Relaxed structures: SnO

In SnO, every Sn atom was replaced by Ge or Pb. Each began in the structure of SnO, and the atoms and the lattice relaxed within its symmetry.

SnO (P213), relaxed in r2SCAN (VASP):
{"group": "P2_13", "cell": {"a": 5.258}, "sites": [["O", "4a", 0.1311, 0.3689, 0.6311], ["Sn", "4a", 0.2414, 0.7414, 0.7586]]}

SnO (P213), relaxed in PBEsol (VASP):
{"group": "P2_13", "cell": {"a": 5.198}, "sites": [["O", "4a", 0.1341, 0.3659, 0.6341], ["Sn", "4a", 0.2461, 0.7461, 0.7539]]}

SnO (P213), relaxed in WC (GPAW):
{"group": "P2_13", "cell": {"a": 5.188}, "sites": [["O", "4a", 0.1337, 0.3663, 0.6337], ["Sn", "4a", 0.2457, 0.7457, 0.7543]]}

SnO (P213), relaxed in vdW-DF3-opt2 (Quantum ESPRESSO):
{"group": "P2_13", "cell": {"a": 5.266}, "sites": [["O", "4a", 0.1345, 0.3655, 0.6345], ["Sn", "4a", 0.2447, 0.7447, 0.7553]]}

GeO (P213), relaxed in r2SCAN (VASP):
{"group": "P2_13", "cell": {"a": 4.866}, "sites": [["Ge", "4a", 0.2366, 0.7366, 0.7634], ["O", "4a", 0.1302, 0.3698, 0.6302]]}

GeO (P213), relaxed in WC (GPAW):
{"group": "P2_13", "cell": {"a": 4.829}, "sites": [["Ge", "4a", 0.2409, 0.7409, 0.7591], ["O", "4a", 0.1331, 0.3669, 0.6331]]}

GeO (P213), relaxed in vdW-DF3-opt2 (Quantum ESPRESSO):
{"group": "P2_13", "cell": {"a": 4.881}, "sites": [["Ge", "4a", 0.2388, 0.7388, 0.7612], ["O", "4a", 0.1325, 0.3675, 0.6325]]}

PbO (P213), relaxed in r2SCAN (VASP):
{"group": "P2_13", "cell": {"a": 5.404}, "sites": [["O", "4a", 0.1422, 0.3578, 0.6422], ["Pb", "4a", 0.2485, 0.7485, 0.7515]]}

PbO (P213), relaxed in PBEsol (VASP):
{"group": "P2_13", "cell": {"a": 5.338}, "sites": [["O", "4a", 0.1476, 0.3524, 0.6476], ["Pb", "4a", 0.2487, 0.2487, 0.2487]]}

PbO (P213), relaxed in WC (GPAW):
{"group": "P2_13", "cell": {"a": 5.33}, "sites": [["O", "4a", 0.1458, 0.3542, 0.6458], ["Pb", "4a", 0.2488, 0.2488, 0.2488]]}

PbO (P213), relaxed in vdW-DF3-opt2 (Quantum ESPRESSO):
{"group": "P2_13", "cell": {"a": 5.382}, "sites": [["O", "4a", 0.1517, 0.3483, 0.6517], ["Pb", "4a", 0.2491, 0.2491, 0.2491]]}

PbO (P213), relaxed in HSE06 (VASP):
{"group": "P2_13", "cell": {"a": 5.448}, "sites": [["O", "4a", 0.1361, 0.3639, 0.6361], ["Pb", "4a", 0.2445, 0.7445, 0.7555]]}

PbO (P213), held on the lattice of SnO, relaxed in r2SCAN (VASP):
{"group": "P2_13", "cell": {"a": 5.258}, "sites": [["O", "4a", 0.1496, 0.3504, 0.6496], ["Pb", "4a", 0.2441, 0.2441, 0.2441]]}

PbO (P213), held on the lattice of SnO, relaxed in PBEsol (VASP):
{"group": "P2_13", "cell": {"a": 5.198}, "sites": [["O", "4a", 0.1551, 0.3449, 0.6551], ["Pb", "4a", 0.2412, 0.2412, 0.2412]]}

PbO (P213), held on the lattice of SnO, relaxed in WC (GPAW):
{"group": "P2_13", "cell": {"a": 5.188}, "sites": [["O", "4a", 0.1534, 0.3466, 0.6534], ["Pb", "4a", 0.2412, 0.2412, 0.2412]]}

PbO (P213), held on the lattice of SnO, relaxed in vdW-DF3-opt2 (Quantum ESPRESSO):
{"group": "P2_13", "cell": {"a": 5.265}, "sites": [["O", "4a", 0.1588, 0.3412, 0.6588], ["Pb", "4a", 0.2433, 0.2433, 0.2433]]}

PbO (P213), held on the lattice of SnO, relaxed in HSE06 (VASP):
{"group": "P2_13", "cell": {"a": 5.26}, "sites": [["O", "4a", 0.1458, 0.3542, 0.6458], ["Pb", "4a", 0.2461, 0.2461, 0.2461]]}
